Relaxed structures: LaIrGe2

In LaIrGe2, every Ge atom was replaced by Ga or Pb. Each began in the structure of LaIrGe2, and the atoms and the lattice relaxed within its symmetry.

LaIrGe2 (Cmcm), relaxed in PBEsol (our DFT code):
{"group": "Cmcm", "cell": {"a": 4.347, "b": 17.152, "c": 4.372}, "sites": [["Ge", "4c", 0, 0.2507, 0.25], ["Ge", "4c", 0, 0.4604, 0.75], ["Ir", "4c", 0, 0.3206, 0.75], ["La", "4c", 0, 0.1091, 0.75]]}

LaIrGe2 (Cmcm), relaxed in HSE06 (our DFT code):
{"group": "Cmcm", "cell": {"a": 4.4, "b": 17.231, "c": 4.371}, "sites": [["Ge", "4c", 0, 0.2501, 0.75], ["Ge", "4c", 0, 0.459, 0.25], ["Ir", "4c", 0, 0.3198, 0.25], ["La", "4c", 0, 0.1104, 0.25]]}

LaIrGe2 (Cmcm), relaxed in rev-vdW-DF2 (CP2K):
{"group": "Cmcm", "cell": {"a": 4.426, "b": 17.305, "c": 4.475}, "sites": [["Ge", "4c", 0, 0.2509, 0.25], ["Ge", "4c", 0, 0.4598, 0.75], ["Ir", "4c", 0, 0.3197, 0.75], ["La", "4c", 0, 0.1091, 0.75]]}

LaIrGa2 (Cmcm), relaxed in HSE06 (our DFT code):
{"group": "Cmcm", "cell": {"a": 4.341, "b": 18.135, "c": 4.254}, "sites": [["Ga", "4c", 0, 0.2488, 0.75], ["Ga", "4c", 0, 0.4627, 0.25], ["Ir", "4c", 0, 0.3253, 0.25], ["La", "4c", 0, 0.1104, 0.25]]}

LaIrGa2 (Cmcm), relaxed in rev-vdW-DF2 (CP2K):
{"group": "Cmcm", "cell": {"a": 4.335, "b": 18.149, "c": 4.298}, "sites": [["Ga", "4c", 0, 0.2485, 0.75], ["Ga", "4c", 0, 0.4634, 0.25], ["Ir", "4c", 0, 0.3254, 0.25], ["La", "4c", 0, 0.1102, 0.25]]}

LaIrPb2 (Cmcm), unstable to distortion according to a learned potential, relaxed in PBEsol (our DFT code):
{"group": "Cmcm", "cell": {"a": 4.538, "b": 19.696, "c": 4.724}, "sites": [["Ir", "4c", 0, 0.3241, 0.75], ["La", "4c", 0, 0.1192, 0.75], ["Pb", "4c", 0, 0.2526, 0.25], ["Pb", "4c", 0, 0.4566, 0.75]]}

LaIrPb2 (Cmcm), unstable to distortion according to a learned potential, relaxed in HSE06 (our DFT code):
{"group": "Cmcm", "cell": {"a": 4.666, "b": 19.322, "c": 4.761}, "sites": [["Ir", "4c", 0, 0.3208, 0.75], ["La", "4c", 0, 0.1185, 0.75], ["Pb", "4c", 0, 0.2511, 0.25], ["Pb", "4c", 0, 0.4557, 0.75]]}

LaIrPb2 (Cmcm), unstable to distortion according to a learned potential, relaxed in rev-vdW-DF2 (CP2K):
{"group": "Cmcm", "cell": {"a": 4.577, "b": 20.146, "c": 4.817}, "sites": [["Ir", "4c", 0, 0.3257, 0.75], ["La", "4c", 0, 0.118, 0.75], ["Pb", "4c", 0, 0.2529, 0.25], ["Pb", "4c", 0, 0.4571, 0.75]]}
